Relaxed structures: Cs3Au2I

In Cs3Au2I, every Au atom was replaced by Cu or Ag. Each began in the structure of Cs3Au2I, and the atoms and the lattice relaxed within its symmetry.

Cs3Au2I (P4/mmm), relaxed in PBEsol (VASP):
{"group": "P4/mmm", "cell": {"a": 4.311, "c": 12.767}, "sites": [["Au", "2h", 0.5, 0.5, 0.1538], ["Cs", "1a", 0, 0, 0], ["Cs", "2g", 0, 0, 0.3193], ["I", "1d", 0.5, 0.5, 0.5]]}

Cs3Au2I (P4/mmm), relaxed in LDA (Quantum ESPRESSO):
{"group": "P4/mmm", "cell": {"a": 4.205, "c": 12.215}, "sites": [["Au", "2h", 0.5, 0.5, 0.1462], ["Cs", "1a", 0, 0, 0], ["Cs", "2g", 0, 0, 0.3148], ["I", "1d", 0.5, 0.5, 0.5]]}

Cs3Au2I (P4/mmm), relaxed in vdW-DF2 (VASP):
{"group": "P4/mmm", "cell": {"a": 4.544, "c": 13.584}, "sites": [["Au", "2h", 0.5, 0.5, 0.1609], ["Cs", "1a", 0, 0, 0], ["Cs", "2g", 0, 0, 0.324], ["I", "1d", 0.5, 0.5, 0.5]]}

Cs3Au2I (P4/mmm), relaxed in HSE06 (VASP):
{"group": "P4/mmm", "cell": {"a": 4.486, "c": 13.403}, "sites": [["Au", "2h", 0.5, 0.5, 0.16], ["Cs", "1a", 0, 0, 0], ["Cs", "2g", 0, 0, 0.3253], ["I", "1d", 0.5, 0.5, 0.5]]}

Cs3Cu2I (P4/mmm), relaxed in PBEsol (VASP):
{"group": "P4/mmm", "cell": {"a": 4.462, "c": 12.128}, "sites": [["Cs", "1a", 0, 0, 0], ["Cs", "2g", 0, 0, 0.3143], ["Cu", "2h", 0.5, 0.5, 0.1024], ["I", "1d", 0.5, 0.5, 0.5]]}

Cs3Cu2I (P4/mmm), relaxed in HSE06 (VASP):
{"group": "P4/mmm", "cell": {"a": 4.674, "c": 12.777}, "sites": [["Cs", "1a", 0, 0, 0], ["Cs", "2g", 0, 0, 0.3198], ["Cu", "2h", 0.5, 0.5, 0.1064], ["I", "1d", 0.5, 0.5, 0.5]]}

Cs3Cu2I (P4/mmm), relaxed in LDA (SIESTA):
{"group": "P4/mmm", "cell": {"a": 4.32, "c": 11.663}, "sites": [["Cs", "1a", 0, 0, 0], ["Cs", "2g", 0, 0, 0.3115], ["Cu", "2h", 0.5, 0.5, 0.1045], ["I", "1d", 0.5, 0.5, 0.5]]}

Cs3Ag2I (P4/mmm), relaxed in r2SCAN (VASP):
{"group": "P4/mmm", "cell": {"a": 4.523, "c": 13.51}, "sites": [["Ag", "2h", 0.5, 0.5, 0.1577], ["Cs", "1a", 0, 0, 0], ["Cs", "2g", 0, 0, 0.3289], ["I", "1d", 0.5, 0.5, 0.5]]}

Cs3Ag2I (P4/mmm), relaxed in PBEsol (VASP):
{"group": "P4/mmm", "cell": {"a": 4.414, "c": 13.135}, "sites": [["Ag", "2h", 0.5, 0.5, 0.1555], ["Cs", "1a", 0, 0, 0], ["Cs", "2g", 0, 0, 0.3277], ["I", "1d", 0.5, 0.5, 0.5]]}

Cs3Ag2I (P4/mmm), relaxed in LDA (Quantum ESPRESSO) (doubtful: it relaxed to a cell whose proportions differ from the given one's by over 8%):
{"group": "P4/mmm", "cell": {"a": 4.377, "c": 11.957}, "sites": [["Ag", "2h", 0.5, 0.5, 0.1236], ["Cs", "1a", 0, 0, 0], ["Cs", "2g", 0, 0, 0.3188], ["I", "1d", 0.5, 0.5, 0.5]]}

Cs3Ag2I (P4/mmm), relaxed in vdW-DF2 (VASP):
{"group": "P4/mmm", "cell": {"a": 4.638, "c": 13.92}, "sites": [["Ag", "2h", 0.5, 0.5, 0.1631], ["Cs", "1a", 0, 0, 0], ["Cs", "2g", 0, 0, 0.3309], ["I", "1d", 0.5, 0.5, 0.5]]}

Cs3Cu2I (P4/mmm), held on the lattice of Cs3Au2I, relaxed in r2SCAN (VASP):
{"group": "P4/mmm", "cell": {"a": 4.413, "c": 13.137}, "sites": [["Cs", "1a", 0, 0, 0], ["Cs", "2g", 0, 0, 0.3218], ["Cu", "2h", 0.5, 0.5, 0.1514], ["I", "1d", 0.5, 0.5, 0.5]]}

Cs3Cu2I (P4/mmm), held on the lattice of Cs3Au2I, relaxed in PBEsol (VASP):
{"group": "P4/mmm", "cell": {"a": 4.311, "c": 12.767}, "sites": [["Cs", "1a", 0, 0, 0], ["Cs", "2g", 0, 0, 0.3186], ["Cu", "2h", 0.5, 0.5, 0.1413], ["I", "1d", 0.5, 0.5, 0.5]]}

Cs3Cu2I (P4/mmm), held on the lattice of Cs3Au2I, relaxed in vdW-DF2 (VASP):
{"group": "P4/mmm", "cell": {"a": 4.543, "c": 13.588}, "sites": [["Cs", "1a", 0, 0, 0], ["Cs", "2g", 0, 0, 0.3249], ["Cu", "2h", 0.5, 0.5, 0.1601], ["I", "1d", 0.5, 0.5, 0.5]]}

Cs3Cu2I (P4/mmm), held on the lattice of Cs3Au2I, relaxed in HSE06 (VASP):
{"group": "P4/mmm", "cell": {"a": 4.485, "c": 13.41}, "sites": [["Cs", "1a", 0, 0, 0], ["Cs", "2g", 0, 0, 0.3275], ["Cu", "2h", 0.5, 0.5, 0.1572], ["I", "1d", 0.5, 0.5, 0.5]]}

Cs3Cu2I (P4/mmm), held on the lattice of Cs3Au2I, relaxed in LDA (SIESTA) (doubtful: this method may have relaxed the cell to another structure than the given one):
{"group": "P4/mmm", "cell": {"a": 4.231, "c": 11.992}, "sites": [["Cs", "1a", 0, 0, 0], ["Cs", "2g", 0, 0, 0.3091], ["Cu", "2h", 0.5, 0.5, 0.1032], ["I", "1d", 0.5, 0.5, 0.5]]}
